Crystal record: Co2Pt2Ni3 (R3m)

This crystal was derived from Co2Pt2Cu3 (R3m; itself made from Cu by substitution) by replacing Cu by Ni.

Structure relaxed by PBEsol in the program VASP. Also run on that structure: r2SCAN (VASP). Relaxed separately: the machine-learned potential MACE-MPA-0.

Computing times, on virtual CPUs of a shared Intel Xeon server
Method | k-points | One run
PBEsol (VASP) | 16×16×16 | not given
r2SCAN (VASP) | 16×16×16 | not given
MACE-MPA-0 | n/a | under 1 s on 1 CPU
PBEsol+DMFT (w2dynamics) | 14×14×14 | 20 min on 16 CPUs
One run is the wall time to compute the 7-atom cell from scratch, at fixed geometry with those k-points, plus any analysis of its bands, orbitals and charges, which differs between methods. DMFT's k-points and times are for primitive cells, which can have fewer atoms, and one run covers its bands and all the iterations of its loop.

The density of states is a broadened average over interpolated bands, and can be 20% or more from the value at the Fermi level itself. The spins were started parallel, and another order may lie lower.

data_Co2Pt2Ni3
_symmetry_space_group_name_H-M 'R3m'
_symmetry_Int_Tables_number 160
_cell_length_a 2.605
_cell_length_b 2.605
_cell_length_c 43.114
_cell_angle_alpha 90
_cell_angle_beta 90
_cell_angle_gamma 120
loop_
_atom_site_label
_atom_site_fract_x
_atom_site_fract_y
_atom_site_fract_z
Co1 0 0 0.1387
Co2 0 0 0.7153
Ni1 0 0 0.0047
Ni2 0 0 0.5714
Ni3 0 0 0.4273
Pt1 0 0 0.2878
Pt2 0 0 0.8549

At 0 K, MACE-MPA-0 finds no imaginary vibration at the zone centre. In PBEsol it is unstable against its elements.

Formation energy (eV/atom): PBEsol gives 0.038, MACE-MPA-0 gives 0.020
Spin moment per atom (μB): PBEsol gives 0.87, r2SCAN gives 0.93
Volume per atom (Å³): PBEsol gives 12.07, MACE-MPA-0 gives 12.71
Bulk modulus (GPa): MACE-MPA-0 gives 209
Density of states at E_F (states/eV per atom): PBEsol gives 1.26, r2SCAN gives 1.00

It has no band gap in PBEsol, and the states at the Fermi level are mainly Ni d and Co d. Dynamical mean-field theory (PBEsol+DMFT in w2dynamics; U = 7.3 eV and J = 0.88 eV on Co d; U = 8.5 eV and J = 0.93 eV on Ni d) describes the paramagnet at 600 K. Such results depend on U and J. The paramagnet is a metal whose quasiparticles are damped, so its mass enhancement is rough. It has a mass enhancement of 3.1 and unscreened d moments of up to 1.4 μB.